Trigonal TaNbCN from first principles

TaNbCN was derived from TaNbN2 (P321; itself made from TaN by substitution) by making a 1 + 1 superlattice of N and C (0001) planes.

How was it computed?
We optimised the atoms and lattice with plane-wave PBEsol in GPAW, keeping the symmetry. For comparison we relaxed it with the machine-learned potential PET-MAD-S 1.6.

Computing times, on virtual CPUs of a shared server
Method | k-points | One run
PBEsol (GPAW) | 7×7×5 | 3.2 min on 4 CPUs
r2SCAN+rVV10 (VASP) | 7×7×5 | not given
PET-MAD-S 1.6 | n/a | under 1 s on 1 CPU
One run is the wall time to compute the 12-atom cell from scratch, at fixed geometry with those k-points, plus any analysis of its bands, orbitals and charges, which differs between methods.

The density of states is a broadened average over interpolated bands, and can be 20% or more from the value at the Fermi level itself. The formation energy's elemental references include diamond-cubic C.

Where are the atoms?
The crystal is trigonal (P321). Its primitive cell in extended XYZ format, in Å:
12
Lattice="5.2282 0 0 -2.6141 4.5278 0 0 0 5.8658" pbc="T T T"
C -1.048 1.815 0
C 2.095 0 0
C 1.566 2.713 0
N -1.02 1.767 2.933
N 2.04 0 2.933
N 1.594 2.761 2.933
Nb 2.614 1.509 1.452
Nb 0 0 2.933
Nb 0 3.019 4.414
Ta 0 0 0
Ta 0 3.019 1.457
Ta 2.614 1.509 4.409

What is known of its stability?
At 0 K, PET-MAD-S 1.6 finds no imaginary vibration in a supercell of 48 atoms.

What does the calculation predict?
Property | PBEsol | PET-MAD-S 1.6
Formation energy (eV/atom) | −0.779 | −0.828
Volume per atom (Å³) | 11.57 | 11.84
Bulk modulus (GPa) | n/a | 278
Density of states within 0.4 eV of E_F (states/eV per atom) | 0.38 | n/a

It has no band gap in PBEsol, and the states at the Fermi level are mainly Ta d and Nb d.